Crystal record: Ti2TaC (P63/mmc)

This crystal was modelled from Ti2AlC (P63/mmc) by replacing Al by Ta.

How was it computed?
PBEsol: plane-wave DFT (our DFT code), gave the structure
HSE06: hybrid DFT (our DFT code), relaxed for itself
PET-OMat-S: machine-learned potential, relaxed for itself

Computing times, on virtual CPUs of a shared AMD EPYC server
Method | k-points | One run
PBEsol (our DFT code) | 14×14×3 | 26 s on 1 CPU
r2SCAN (our DFT code) | 14×14×3 | 30 s on 1 CPU
OFR2 (VASP) | 14×14×3 | not given
HSE06 (our DFT code) | 11×11×3 | 44 s on 6 CPUs
RPA@r2SCAN (VASP) | n/a | not given
PET-OMat-S | n/a | under 1 s on 1 CPU
One run is the wall time to compute the 8-atom cell from scratch, at fixed geometry with those k-points, plus any analysis of its bands, orbitals and charges, which differs between methods. The RPA's time for a cell covers about twenty starts of its program, on the primitive cell and several k-meshes, which count as one run.

A machine-learned potential finds that this structure, once disturbed, distorts and gains at least 5 meV per atom. PBEsol: This metal's phonons change too much with the k-mesh or smearing to give. The formation energy's elemental references include diamond-cubic C. HSE06 tends to make a metal's bands too wide and its moments too large, so a GGA is often nearer to measurement. The density of states is a broadened average over interpolated bands, and can be 20% or more from the value at the Fermi level itself.

Where are the atoms?
The crystal is hexagonal (P63/mmc). Its primitive cell in JSON:
{"lattice_angstrom": [[2.9688, 0.0, 0.0], [-1.4844, 2.571, 0.0], [0.0, 0.0, 14.5985]], "species": ["C", "C", "Ta", "Ta", "Ti", "Ti", "Ti", "Ti"], "fractional": [[0.0, 0.0, 0.0], [0.0, 0.0, 0.5], [0.3333, 0.6667, 0.25], [0.6667, 0.3333, 0.75], [0.3333, 0.6667, 0.5818], [0.6667, 0.3333, 0.4182], [0.6667, 0.3333, 0.0818], [0.3333, 0.6667, 0.9182]]}

What does the calculation predict?
Property | PBEsol | HSE06 | PET-OMat-S
Formation energy (eV/atom) | −0.451 | −0.512 | −0.425
Volume per atom (Å³) | 13.93 | 14.18 | 14.44
Density of states at E_F (states/eV per atom) | 0.92 | 0.65 | n/a

It has no band gap in PBEsol, and the states at the Fermi level are mainly Ti d and Ta d. It has none in HSE06 either.

What is known of its stability?
At 0 K, PBEsol finds it unstable against strain, though HSE06 finds no imaginary vibration at the zone centre. The RPA's numerical error is about 5 meV per atom in a crystal with a clear gap and 15 in one without, or at times three times that, so it doesn't resolve smaller differences. In RPA@r2SCAN (VASP), at the PBEsol geometry and so with some strain energy, this crystal's formation energy from the elements is −0.414 eV/atom.